Relaxed structures from a DFT study of interstitial Fe in BAs (F-43m); neutral

They can include metastable forms, forms that only their symmetry keeps from distorting, and reference structures, such as a clean host or a free molecule. Many lattices were held, and may come from another functional.

A supercell with the defect (32 As, 32 B and 1 Fe atoms, net moment 2 μB), relaxed in r2SCAN:
65
Lattice="0 9.573 0 -9.573 0 0 0 0 9.573" pbc="T T T"
B -7.159 2.414 0.019
B -2.411 2.407 0.013
B -0.013 4.804 0.013
B -7.166 7.162 0.013
B -4.769 9.56 0.013
B -0.02 9.553 0.019
As -3.59 1.197 1.206
As -5.978 3.595 1.201
As -1.199 3.592 1.198
As -8.376 5.983 1.206
As -3.59 5.983 1.195
As -5.981 8.375 1.198
As -1.201 8.372 1.201
As -8.376 1.197 1.278
B -2.394 0.001 2.394
B -4.785 2.392 2.394
B -0.013 2.407 2.41
B -7.181 4.788 2.394
B -2.394 4.788 2.393
B -9.572 7.179 2.394
B -4.785 7.179 2.393
B -7.166 9.56 2.41
As -5.972 1.197 3.589
As -1.207 1.197 3.589
As -8.376 3.601 3.589
As -3.59 3.59 3.589
As -5.983 5.984 3.589
As -1.196 5.983 3.589
As -8.376 8.366 3.589
As -3.59 8.377 3.589
B -4.785 0.002 4.784
B -7.166 2.407 4.768
B -2.394 2.392 4.784
B -9.572 4.788 4.784
B -4.785 4.788 4.785
B -7.181 7.179 4.784
B -2.394 7.179 4.785
B -0.013 9.56 4.768
As -8.376 1.197 5.901
As -3.59 1.197 5.972
As -5.981 3.592 5.98
As -1.201 3.595 5.977
As -8.376 5.983 5.972
As -3.59 5.983 5.983
As -5.978 8.372 5.977
As -1.199 8.375 5.98
B -4.769 2.407 7.165
B -0.02 2.414 7.159
B -7.166 4.804 7.165
B -2.394 4.788 7.18
B -4.785 7.179 7.18
B -0.013 7.162 7.165
B -7.159 9.553 7.159
B -2.411 9.56 7.165
Fe -8.376 1.197 8.376
As -5.901 1.197 8.376
As -1.278 1.197 8.376
As -3.59 3.601 8.376
As -8.376 3.672 8.376
As -5.972 5.983 8.376
As -1.207 5.983 8.376
As -8.376 8.295 8.376
As -3.59 8.366 8.376
B -4.785 4.788 9.571
B -2.394 7.179 9.571

A supercell with the defect (108 As, 108 B and 1 Fe atoms, net moment 2 μB), relaxed in r2SCAN:
217
Lattice="0 14.3596 0 -14.3596 0 0 0 0 14.3596" pbc="T T T"
B -4.787 0 0
B -11.945 2.414 0.02
B -7.179 2.393 0
B -2.415 2.41 0.016
B -4.792 4.792 0
B -0.016 4.808 0.016
B -11.966 7.181 0
B -7.178 7.182 0
B -2.398 7.185 0.001
B -9.567 9.568 0
B -4.788 9.572 0
B 0 9.572 0
B -11.95 11.945 0.016
B -7.174 11.961 0.001
B -9.551 14.343 0.016
B -0.019 14.34 0.019
As -8.368 1.195 1.205
As -3.598 1.198 1.205
As -10.763 3.596 1.203
As -5.985 3.591 1.198
As -1.201 3.593 1.201
As -13.165 5.991 1.205
As -8.374 5.985 1.197
As -3.592 5.985 1.198
As -10.768 8.375 1.198
As -5.983 8.376 1.198
As -1.198 8.378 1.198
As -13.161 10.761 1.205
As -8.374 10.767 1.198
As -3.592 10.768 1.197
As -10.766 13.159 1.201
As -5.982 13.161 1.198
As -1.203 13.156 1.203
As -13.163 1.196 1.282
B -7.174 -0.001 2.398
B -2.397 0.002 2.397
B -9.569 2.392 2.397
B -4.792 2.394 2.398
B -0.016 2.41 2.415
B -11.967 4.791 2.397
B -7.18 4.788 2.394
B -2.396 4.789 2.396
B -9.572 7.18 2.394
B -4.787 7.181 2.394
B -0.001 7.185 2.398
B -11.965 9.568 2.398
B -7.179 9.573 2.394
B -2.394 9.574 2.394
B -14.358 11.963 2.397
B -9.57 11.964 2.396
B -4.786 11.966 2.394
B -11.95 14.344 2.415
As -10.761 1.195 3.599
As -5.983 1.196 3.595
As -1.205 1.198 3.598
As -13.165 3.598 3.599
As -8.375 3.59 3.592
As -3.592 3.59 3.592
As -10.769 5.985 3.592
As -5.984 5.984 3.591
As -1.198 5.985 3.592
As -13.163 8.376 3.595
As -8.376 8.376 3.591
As -3.591 8.377 3.591
As -10.769 10.767 3.592
As -5.983 10.769 3.591
As -1.197 10.768 3.592
As -13.161 13.155 3.598
As -8.374 13.162 3.592
As -3.592 13.163 3.592
B -9.567 0 4.792
B -4.788 0 4.788
B 0 0 4.787
B -11.966 2.394 4.787
B -7.178 2.394 4.788
B -2.398 2.394 4.792
B -9.572 4.787 4.786
B -4.787 4.788 4.787
B 0 4.792 4.792
B -11.966 7.181 4.788
B -7.179 7.18 4.786
B -2.394 7.181 4.787
B -9.572 9.573 4.787
B -4.786 9.573 4.786
B 0 9.572 4.788
B -11.965 11.961 4.792
B -7.179 11.965 4.787
B -2.394 11.966 4.786
As -13.163 1.196 5.983
As -8.372 1.196 5.983
As -3.595 1.196 5.983
As -10.769 3.591 5.982
As -5.983 3.591 5.983
As -1.198 3.591 5.985
As -13.163 5.988 5.983
As -8.376 5.984 5.983
As -3.591 5.984 5.984
As -10.769 8.376 5.983
As -5.983 8.376 5.983
As -1.198 8.376 5.983
As -13.163 10.765 5.983
As -8.376 10.769 5.984
As -3.591 10.769 5.983
As -10.768 13.161 5.985
As -5.983 13.162 5.983
As -1.198 13.161 5.982
B -11.966 0 7.179
B -7.178 0 7.178
B -2.398 -0.001 7.174
B -9.568 2.394 7.174
B -4.788 2.394 7.178
B 0 2.393 7.179
B -11.965 4.792 7.174
B -7.179 4.788 7.179
B -2.394 4.788 7.18
B -9.572 7.181 7.179
B -4.786 7.18 7.179
B 0 7.182 7.178
B -11.966 9.572 7.178
B -7.179 9.573 7.179
B -2.394 9.573 7.179
B -9.572 11.966 7.18
B -4.787 11.965 7.179
B -0.001 11.961 7.174
As -10.762 1.198 8.368
As -5.983 1.196 8.372
As -1.205 1.195 8.368
As -13.162 3.598 8.368
As -8.374 3.59 8.374
As -3.592 3.59 8.375
As -10.769 5.985 8.374
As -5.983 5.984 8.376
As -1.197 5.985 8.374
As -13.163 8.376 8.372
As -8.376 8.377 8.376
As -3.591 8.376 8.376
As -10.769 10.767 8.375
As -5.984 10.769 8.376
As -1.198 10.767 8.374
As -13.165 13.154 8.368
As -8.374 13.162 8.374
As -3.592 13.162 8.374
B -9.569 0.002 9.569
B -4.792 0 9.567
B -11.95 2.409 9.551
B -7.174 2.394 9.568
B -2.397 2.392 9.569
B -14.358 4.791 9.569
B -9.57 4.789 9.57
B -4.786 4.787 9.572
B -11.965 7.185 9.568
B -7.179 7.181 9.572
B -2.394 7.18 9.572
B -9.572 9.574 9.572
B -4.787 9.573 9.572
B 0 9.568 9.567
B -11.967 11.963 9.569
B -7.18 11.966 9.572
B -2.396 11.964 9.57
B -0.016 14.343 9.551
As -13.164 1.195 10.685
As -8.368 1.198 10.762
As -3.599 1.195 10.761
As -10.766 3.593 10.766
As -5.982 3.591 10.769
As -1.203 3.596 10.763
As -13.162 5.991 10.762
As -8.374 5.985 10.769
As -3.592 5.985 10.769
As -10.769 8.378 10.769
As -5.983 8.376 10.769
As -1.198 8.375 10.768
As -13.165 10.761 10.761
As -8.375 10.767 10.769
As -3.592 10.767 10.769
As -10.763 13.156 10.763
As -5.985 13.161 10.768
As -1.201 13.159 10.766
B -0.02 2.414 11.945
B -0.016 11.945 11.95
B -11.945 14.339 11.945
B -2.415 14.344 11.95
B -7.179 0 11.966
B -9.551 2.409 11.95
B -4.787 2.394 11.966
B -11.95 4.808 11.95
B -7.174 4.792 11.965
B -2.397 4.791 11.967
B -9.568 7.185 11.965
B -4.788 7.181 11.966
B 0 7.181 11.966
B -11.966 9.572 11.966
B -7.178 9.572 11.966
B -2.398 9.568 11.965
B -9.569 11.963 11.967
B -4.792 11.961 11.965
Fe -13.166 1.193 13.166
As -10.685 1.195 13.164
As -5.983 1.196 13.163
As -1.282 1.196 13.163
As -8.368 3.598 13.162
As -3.599 3.598 13.165
As -13.164 3.675 13.164
As -10.762 5.991 13.162
As -5.983 5.988 13.163
As -1.205 5.991 13.165
As -13.163 8.376 13.163
As -8.372 8.376 13.163
As -3.595 8.376 13.163
As -10.761 10.761 13.165
As -5.983 10.765 13.163
As -1.205 10.761 13.161
As -13.163 13.077 13.163
As -8.368 13.154 13.165
As -3.598 13.155 13.161
B -9.569 4.791 14.358
B -2.397 11.963 14.358

A supercell with the defect (32 As, 32 B and 1 Fe atoms, net moment 2 μB), relaxed in HSE06 with r2SCAN's correction to the forces for the k-mesh:
65
Lattice="0 9.5368 0 -9.5368 0 0 0 0 9.5368" pbc="T T T"
B -7.13 2.407 0.02
B -2.402 2.399 0.012
B -0.012 4.788 0.012
B -7.138 7.135 0.012
B -4.749 9.525 0.012
B -0.022 9.514 0.022
As -3.577 1.191 1.204
As -5.955 3.582 1.2
As -1.194 3.577 1.194
As -8.345 5.96 1.204
As -3.578 5.959 1.192
As -5.96 8.343 1.194
As -1.201 8.336 1.201
As -8.346 1.191 1.276
B -2.385 0.002 2.385
B -4.766 2.384 2.385
B -0.012 2.399 2.401
B -7.153 4.771 2.385
B -2.384 4.77 2.383
B -9.535 7.152 2.385
B -4.767 7.153 2.383
B -7.138 9.524 2.401
As -5.951 1.191 3.577
As -1.204 1.191 3.577
As -8.346 3.586 3.577
As -3.577 3.575 3.577
As -5.962 5.96 3.577
As -1.193 5.959 3.578
As -8.345 8.333 3.577
As -3.578 8.344 3.578
B -7.138 2.399 4.749
B -0.012 9.525 4.749
B -4.766 0.002 4.766
B -2.385 2.384 4.766
B -9.535 4.771 4.766
B -4.767 4.77 4.767
B -7.153 7.152 4.766
B -2.384 7.153 4.767
As -8.345 1.192 5.879
As -3.577 1.191 5.951
As -5.96 3.577 5.96
As -1.2 3.582 5.955
As -8.346 5.959 5.951
As -3.577 5.96 5.962
As -5.955 8.337 5.955
As -1.194 8.343 5.96
B -4.749 2.399 7.138
B -0.02 2.407 7.13
B -7.138 4.788 7.138
B -0.012 7.135 7.138
B -7.13 9.517 7.13
B -2.402 9.524 7.138
B -2.385 4.771 7.153
B -4.766 7.152 7.153
Fe -8.345 1.191 8.346
As -5.879 1.192 8.345
As -1.276 1.191 8.346
As -3.577 3.586 8.346
As -8.345 3.658 8.345
As -5.951 5.959 8.346
As -1.204 5.96 8.345
As -8.346 8.261 8.346
As -3.577 8.333 8.345
B -4.766 4.771 9.535
B -2.385 7.152 9.535

A supercell with the defect (32 As, 32 B and 1 Fe atoms, net moment 2 μB), relaxed in PBEsol with r2SCAN's correction to the forces for the k-mesh:
65
Lattice="0 9.5552 0 -9.5552 0 0 0 0 9.5552" pbc="T T T"
B -7.144 2.411 0.02
B -2.404 2.404 0.013
B -0.013 4.794 0.013
B -7.151 7.151 0.013
B -4.761 9.542 0.013
B -0.02 9.535 0.019
As -3.584 1.194 1.205
As -5.967 3.588 1.2
As -1.198 3.585 1.198
As -8.362 5.971 1.205
As -3.584 5.971 1.195
As -5.97 8.357 1.198
As -1.2 8.355 1.2
As -8.361 1.194 1.272
B -2.389 0.002 2.39
B -4.775 2.389 2.389
B -0.013 2.404 2.404
B -7.166 4.78 2.389
B -2.389 4.78 2.389
B -9.553 7.166 2.39
B -4.776 7.166 2.389
B -7.151 9.542 2.404
As -5.963 1.193 3.584
As -1.205 1.194 3.584
As -8.362 3.592 3.584
As -3.584 3.582 3.584
As -5.973 5.971 3.584
As -1.195 5.971 3.584
As -8.361 8.35 3.584
As -3.584 8.36 3.584
B -4.775 0.002 4.775
B -7.152 2.403 4.761
B -2.389 2.389 4.775
B -9.553 4.78 4.775
B -4.776 4.78 4.776
B -7.166 7.166 4.775
B -2.389 7.166 4.775
B -0.013 9.542 4.761
As -8.362 1.193 5.897
As -3.584 1.194 5.963
As -5.97 3.585 5.97
As -1.2 3.588 5.968
As -8.362 5.971 5.963
As -3.584 5.971 5.973
As -5.967 8.355 5.968
As -1.198 8.357 5.97
B -0.02 2.411 7.144
B -7.144 9.535 7.144
B -4.761 2.403 7.152
B -7.152 4.794 7.152
B -2.389 4.78 7.166
B -4.775 7.166 7.166
B -0.013 7.151 7.151
B -2.404 9.542 7.151
Fe -8.361 1.194 8.362
As -5.897 1.193 8.362
As -1.272 1.194 8.361
As -3.584 3.592 8.362
As -8.362 3.658 8.362
As -5.963 5.971 8.362
As -1.205 5.971 8.361
As -8.361 8.284 8.361
As -3.584 8.35 8.362
B -4.775 4.78 9.553
B -2.389 7.166 9.553
